Crystal record: Cs2HgBr3Cl (Cm)

Cs2HgBr3Cl was modelled from K2HgCl4 (C2/m) by replacing 75% of the Cl by Br in an ordered pattern, then replacing K by Cs.

Method
r2SCAN: meta-GGA DFT (our DFT code), gave the structure
HSE06: hybrid DFT (our DFT code), relaxed for itself
PBEsol: plane-wave DFT (our DFT code), relaxed for itself

Computing times, on virtual CPUs of a shared AMD EPYC server
Method | k-points | One run
r2SCAN (our DFT code) | 7×7×7 | 4.6 min on 1 CPU
PBEsol (our DFT code) | 7×7×7 | 1.9 min on 1 CPU
r2SCAN+SOC (our DFT code) | 7×7×7 | 3.9 min on 4 CPUs
RS-DDH (VASP) | 4×4×4 | not given
HSE06 (our DFT code) | 4×4×4 | 2 min on 2 CPUs
One run is the wall time to compute the 7-atom cell from scratch, at fixed geometry with those k-points, plus any analysis of its bands, orbitals and charges, which differs between methods. One run of RS-DDH (VASP) leaves out the run for its permittivity. Semilocal runs correct the energies, forces and stresses of HSE06 (our DFT code) for a coarse k-mesh, and a single run's time leaves them out.

To within 0.02 Å, the relaxed crystal has the higher symmetry Imm2. A machine-learned potential finds that this structure, once disturbed, distorts and gains at least 19 meV per atom. In a test of crystals so near a higher symmetry, about one in twenty had stopped over 1 meV per atom short of its minimum. Spin-orbit coupling is left out of the properties listed below, though the crystal holds Hg. The formation energy's elemental references include the Br2 molecule. The HSE06 k-mesh is coarse, which can put its gap about 0.05 eV off.

Properties
Property | r2SCAN | HSE06 | PBEsol
Band gap (eV) | 2.52 | 3.30 | 1.98
Formation energy (eV/atom) | −1.551 | −1.431 | −1.385
Volume per atom (Å³) | 38.93 | 39.89 | 37.07
Harmonic-mean electron mass (m_e) | 0.387 | 0.368 | 0.337

In r2SCAN the gap is indirect; the valence edge is mainly Br p. The hybrid RS-DDH in the program VASP disagrees on the band gap, giving 4.40 eV. Local-orbital LDA in the program SIESTA has no result, as it relaxes the parent to another structure.

Stability
At 0 K, r2SCAN finds a vibration that is very soft or unstable.

Structure
The crystal is monoclinic (Cm). Its primitive cell in extended XYZ format, in Å:
7
Lattice="0 -4.7245 0 -8.1544 2.3622 -0.2902 -3.8058 2.3622 -7.2095" pbc="T T T"
Br -5.106 2.362 -5.149
Br -1.722 -2.362 -1.233
Br -10.104 2.362 -6.479
Cl -6.835 -2.362 -2.382
Cs -8.007 0 -4.81
Cs -4.142 0 -2.389
Hg -8.118 2.362 -0.348